Lu3IrCo2 (P-3m1)

Lu3IrCo2 was derived from Sc3IrCo2 (P-3m1) by replacing Sc by Lu.

PBEsol: plane-wave DFT (GPAW), gave the structure
SevenNet-0: machine-learned potential, relaxed for itself
r2SCAN: meta-GGA DFT (VASP), at the PBEsol geometry
GAM: plane-wave DFT (VASP), at the PBEsol geometry

Computing times, on virtual CPUs of a shared Intel Xeon server
Method | k-points | One run
PBEsol (GPAW) | 8×8×3 | 9.2 min on 8 CPUs
GAM (VASP) | 8×8×3 | not given
r2SCAN (VASP) | 8×8×3 | not given
SevenNet-0 | n/a | under 1 s on 1 CPU
PBEsol+DMFT (w2dynamics) | 8×8×4 | not given
One run is the wall time to compute the 12-atom cell from scratch, at fixed geometry with those k-points, plus any analysis of its bands, orbitals and charges, which differs between methods. DMFT's k-points and times are for primitive cells, which can have fewer atoms, and one run covers its bands and all the iterations of its loop.

GAM is a nonseparable gradient functional of the Minnesota family, made for molecules, including those with transition metals. The density of states is a broadened average over interpolated bands, and can be 20% or more from the value at the Fermi level itself. The spins were started parallel, and another order may lie lower.

data_Lu3IrCo2
_symmetry_space_group_name_H-M 'P-3m1'
_symmetry_Int_Tables_number 164
_cell_length_a 4.596
_cell_length_b 4.596
_cell_length_c 11.255
_cell_angle_alpha 90
_cell_angle_beta 90
_cell_angle_gamma 120
loop_
_atom_site_label
_atom_site_fract_x
_atom_site_fract_y
_atom_site_fract_z
Lu1 0 0 0.2455
Lu2 0.3333 0.6667 0.0799
Lu3 0.6667 0.3333 0.4159
Co1 0 0 0
Co2 0 0 0.5
Co3 0.6667 0.3333 0.165
Ir1 0.3333 0.6667 0.332

Formation energy (eV/atom): PBEsol gives −0.445, SevenNet-0 gives −0.527
Spin moment per atom (μB): PBEsol gives 0.08, r2SCAN gives 0.17, GAM gives 0.09
Volume per atom (Å³): PBEsol gives 17.16, SevenNet-0 gives 18.06
Bulk modulus (GPa): SevenNet-0 gives 123
Density of states within 0.4 eV of E_F (states/eV per atom): PBEsol gives 0.53, r2SCAN gives 0.43, GAM gives 0.58

It has no band gap in PBEsol. r2SCAN-L in the program VASP has no result, as it failed a test of convergence. Dynamical mean-field theory (PBEsol+DMFT in w2dynamics; U = 7.3 eV and J = 0.88 eV on Co d; no 4f states) describes the paramagnet at 600 K. Such results depend on U and J. The paramagnet is a Fermi liquid. It has a mass enhancement of 1.8 and no large unscreened d moment.

At 0 K, SevenNet-0 finds it unstable, with imaginary vibration at the zone centre (down to 26i cm⁻¹).